Hexagonal MgCuO2 from first principles

This crystal was built from MgZnO2 (P3m1; itself made from ZnO by substitution) by replacing Zn by Cu.

We optimised the atoms and lattice with plane-wave PBEsol in GPAW, keeping the symmetry. We then ran the hybrid HSEsol (our DFT code) on the result. For comparison we relaxed it with the machine-learned potential MACE-MPA-0 and r2SCAN (our DFT code).

Computing times, on virtual CPUs of a shared Intel Xeon (Granite Rapids) server
Method | k-points | One run
PBEsol (GPAW) | 12×12×7 | not given
r2SCAN (our DFT code) | 12×12×7 | 87 s on 1 CPU
HSEsol (our DFT code) | 7×7×4 | 2 min on 2 CPUs
MACE-MPA-0 | n/a | under 1 s on 1 CPU
One run is the wall time to compute the 4-atom cell from scratch, at fixed geometry with those k-points, plus any analysis of its bands, orbitals and charges, which differs between methods.

The cell's proportions changed by 33% as it relaxed. A machine-learned potential finds that this structure, once disturbed, distorts and gains at least 10 meV per atom. The density of states is a broadened average over interpolated bands, and can be 20% or more from the value at the Fermi level itself. PBEsol often misses the gap of magnetic compounds like this one. The Fermi velocity is from interpolated bands, which at times puts it 10 to 20% too low. The spins were started parallel, and another order may lie lower.

The crystal is hexagonal (P-6m2). Its primitive cell in POSCAR format:
MgCuO2
1.0
3.4966 0 0
-1.7483 3.0282 0
0 0 4.1124
O Mg Cu
2 1 1
Direct
0 0 0.9402
0.6667 0.3333 0.4401
0 0 0.4402
0.6667 0.3333 0.9402

Property | PBEsol | MACE-MPA-0 | r2SCAN | HSEsol
Formation energy (eV/atom) | −1.588 | −1.679 | −1.756 | n/a
Spin moment per atom (μB) | 0.09 | n/a | 0.13 | 0.25
Volume per atom (Å³) | 10.89 | 11.19 | 10.82 | n/a
Density of states at E_F (states/eV per atom) | 0.47 | n/a | 0.36 | n/a
Highest phonon at Γ (cm⁻¹) | n/a | 496 | n/a | n/a
Mean Fermi velocity (10⁵ m/s) | 2.8 | n/a | 3.4 | n/a

It has no band gap in PBEsol, and the states at the Fermi level are mainly Cu d and O p.

At 0 K, PBEsol in our DFT code finds no imaginary vibration at the zone centre, though MACE-MPA-0 finds almost no stiffness against one strain.